Relaxed structures: SnHfO2S

Hydrostatic pressure was applied to SnHfO2S. The atoms and the lattice relaxed at each pressure.

SnHfO2S (P4/mmm), unstable to distortion according to a learned potential, relaxed in PBEsol (VASP):
{"group": "P4/mmm", "cell": {"a": 4.059, "c": 5.111}, "sites": [["Hf", "1d", 0.5, 0.5, 0.5], ["O", "2e", 0, 0.5, 0.5], ["S", "1c", 0.5, 0.5, 0], ["Sn", "1a", 0, 0, 0]]}

SnHfO2S (P4/mmm), unstable to distortion according to a learned potential, relaxed in PBE (GPAW):
{"group": "P4/mmm", "cell": {"a": 4.114, "c": 5.203}, "sites": [["Hf", "1d", 0.5, 0.5, 0.5], ["O", "2e", 0, 0.5, 0.5], ["S", "1c", 0.5, 0.5, 0], ["Sn", "1a", 0, 0, 0]]}

SnHfO2S (P4/mmm), at 2 GPa, relaxed in r2SCAN (VASP):
{"group": "P4/mmm", "cell": {"a": 4.054, "c": 5.119}, "sites": [["Hf", "1d", 0.5, 0.5, 0.5], ["O", "2e", 0, 0.5, 0.5], ["S", "1c", 0.5, 0.5, 0], ["Sn", "1a", 0, 0, 0]]}

SnHfO2S (P4/mmm), at 2 GPa, relaxed in PBEsol (VASP):
{"group": "P4/mmm", "cell": {"a": 4.044, "c": 5.069}, "sites": [["Hf", "1d", 0.5, 0.5, 0.5], ["O", "2e", 0, 0.5, 0.5], ["S", "1c", 0.5, 0.5, 0], ["Sn", "1a", 0, 0, 0]]}

SnHfO2S (P4/mmm), at 2 GPa, relaxed in PBE (GPAW):
{"group": "P4/mmm", "cell": {"a": 4.098, "c": 5.154}, "sites": [["Hf", "1d", 0.5, 0.5, 0.5], ["O", "2e", 0, 0.5, 0.5], ["S", "1c", 0.5, 0.5, 0], ["Sn", "1a", 0, 0, 0]]}

SnHfO2S (P4/mmm), at 4 GPa, relaxed in r2SCAN (VASP):
{"group": "P4/mmm", "cell": {"a": 4.04, "c": 5.079}, "sites": [["Hf", "1d", 0.5, 0.5, 0.5], ["O", "2e", 0, 0.5, 0.5], ["S", "1c", 0.5, 0.5, 0], ["Sn", "1a", 0, 0, 0]]}

SnHfO2S (P4/mmm), at 4 GPa, relaxed in PBEsol (VASP):
{"group": "P4/mmm", "cell": {"a": 4.03, "c": 5.03}, "sites": [["Hf", "1d", 0.5, 0.5, 0.5], ["O", "2e", 0, 0.5, 0.5], ["S", "1c", 0.5, 0.5, 0], ["Sn", "1a", 0, 0, 0]]}

SnHfO2S (P4/mmm), at 4 GPa, relaxed in PBE (GPAW):
{"group": "P4/mmm", "cell": {"a": 4.083, "c": 5.11}, "sites": [["Hf", "1d", 0.5, 0.5, 0.5], ["O", "2e", 0, 0.5, 0.5], ["S", "1c", 0.5, 0.5, 0], ["Sn", "1a", 0, 0, 0]]}

SnHfO2S (P4/mmm), at 6 GPa, relaxed in r2SCAN (VASP):
{"group": "P4/mmm", "cell": {"a": 4.027, "c": 5.043}, "sites": [["Hf", "1d", 0.5, 0.5, 0.5], ["O", "2e", 0, 0.5, 0.5], ["S", "1c", 0.5, 0.5, 0], ["Sn", "1a", 0, 0, 0]]}

SnHfO2S (P4/mmm), at 6 GPa, relaxed in PBEsol (VASP):
{"group": "P4/mmm", "cell": {"a": 4.017, "c": 4.995}, "sites": [["Hf", "1d", 0.5, 0.5, 0.5], ["O", "2e", 0, 0.5, 0.5], ["S", "1c", 0.5, 0.5, 0], ["Sn", "1a", 0, 0, 0]]}

SnHfO2S (P4/mmm), at 6 GPa, relaxed in PBE (GPAW):
{"group": "P4/mmm", "cell": {"a": 4.069, "c": 5.07}, "sites": [["Hf", "1d", 0.5, 0.5, 0.5], ["O", "2e", 0, 0.5, 0.5], ["S", "1c", 0.5, 0.5, 0], ["Sn", "1a", 0, 0, 0]]}
